Mg3Sc4Al (P4/mmm)

The starting structure is a calculated one from the Alexandria database (agm005960116).

Our DFT code relaxed the cell in r2SCAN, with our DFT code's soft PAW datasets, plane waves to 500 eV, Gaussian smearing of 0.1 eV. A copy was also relaxed with the hybrid HSE06 (our DFT code), PBEsol (our DFT code) and the machine-learned potential SevenNet-0.

Computing times, on virtual CPUs of a shared AMD EPYC server
Method | k-points | One run
r2SCAN (our DFT code) | 11×11×3 | 44 s on 1 CPU
PBEsol (our DFT code) | 11×11×3 | 24 s on 1 CPU
SCAN (VASP) | 11×11×3 | not given
MS-B86bl (VASP) | 11×11×3 | not given
HSE06 (our DFT code) | 9×9×3 | 87 s on 6 CPUs
SevenNet-0 | n/a | under 1 s on 1 CPU
One run is the wall time to compute the 8-atom cell from scratch, at fixed geometry with those k-points, plus any analysis of its bands, orbitals and charges, which differs between methods.

HSE06 tends to make a metal's bands too wide and its moments too large, so a GGA is often nearer to measurement. The density of states is a broadened average over interpolated bands, and can be 20% or more from the value at the Fermi level itself.

{"space_group": "P4/mmm (No. 123)", "abc_angstrom": [3.522, 3.522, 14.294], "angles": [90, 90, 90], "sites": [["Mg", "1c", 0.5, 0.5, 0], ["Mg", "2h", 0.5, 0.5, 0.2577], ["Al", "1d", 0.5, 0.5, 0.5], ["Sc", "2g", 0, 0, 0.1302], ["Sc", "2g", 0, 0, 0.386]]}

Property | r2SCAN | HSE06 | PBEsol | SevenNet-0
Formation energy (eV/atom) | −0.172 | −0.172 | −0.146 | −0.163
Volume per atom (Å³) | 22.17 | 22.17 | 21.57 | 22.43
Bulk modulus (GPa) | 58 | 58 | 57 | 56
Density of states at E_F (states/eV per atom) | 0.85 | 0.61 | 0.97 | n/a
Shear modulus (GPa) | 37 | 40 | 32 | 16
Debye temperature from elasticity (K) | 440 | 456 | 411 | 300
Highest phonon at Γ (cm⁻¹) | n/a | 276 | 275 | 196

It has no band gap in r2SCAN, and the states at the Fermi level are mainly Sc d. It has none in HSE06 either.

At 0 K, PBEsol finds no imaginary vibration at the zone centre.